Crystal record: Sc5IrGa2 (I4/mmm)

This crystal was built from Ti5IrGa2 (I4/mmm) by replacing Ti by Sc.

How was it computed?
r2SCAN: meta-GGA DFT, gave the structure
PBEsol: plane-wave DFT, relaxed for itself
MACE-MPA-0: machine-learned potential, relaxed for itself

Computing times, on virtual CPUs of a shared Intel Xeon server
Method | k-points | One run
r2SCAN | 8×8×8 | 1.8 min on 1 CPU
PBEsol | 8×8×8 | 64 s on 1 CPU
r2SCAN+SOC | 8×8×8 | 72 s on 2 CPUs
MACE-MPA-0 | n/a | under 1 s on 1 CPU
One run is the wall time to compute the 8-atom cell from scratch, at fixed geometry with those k-points, plus any analysis of its bands, orbitals and charges, which differs between methods.

A machine-learned potential finds that this structure, once disturbed, distorts and gains at least 36 meV per atom. The density of states is a broadened average over interpolated bands, and can be 20% or more from the value at the Fermi level itself.

Where are the atoms?
The crystal is tetragonal (I4/mmm). Its primitive cell in JSON:
{"lattice_angstrom": [[0.0, -4.7283, 0.0], [-4.7283, 0.0, 0.0], [2.3642, -2.3642, -6.8247]], "species": ["Sc", "Sc", "Sc", "Sc", "Sc", "Ga", "Ga", "Ir"], "fractional": [[0.0, 0.0, 0.0], [0.626, 0.874, 0.748], [0.374, 0.126, 0.252], [0.126, 0.374, 0.748], [0.874, 0.626, 0.252], [0.2423, 0.7577, 0.5154], [0.7577, 0.2423, 0.4846], [0.5, 0.5, 0.0]]}

What does the calculation predict?
Property | r2SCAN | PBEsol | MACE-MPA-0
Formation energy (eV/atom) | −0.580 | −0.531 | −0.520
Volume per atom (Å³) | 19.07 | 18.53 | 19.31
Bulk modulus (GPa) | 94 | 95 | 88
Density of states at E_F (states/eV per atom) | 0.77 | 0.93 | n/a
Shear modulus (GPa) | 34 | 31 | 27
Debye temperature from elasticity (K) | 298 | 282 | 265

It has no band gap in r2SCAN, and the states at the Fermi level are mainly Sc d.

What is known of its stability?
At 0 K, PBEsol finds no imaginary vibration at the zone centre, though MACE-MPA-0 finds it unstable, with imaginary vibration in a supercell of 64 atoms (down to 66i cm⁻¹).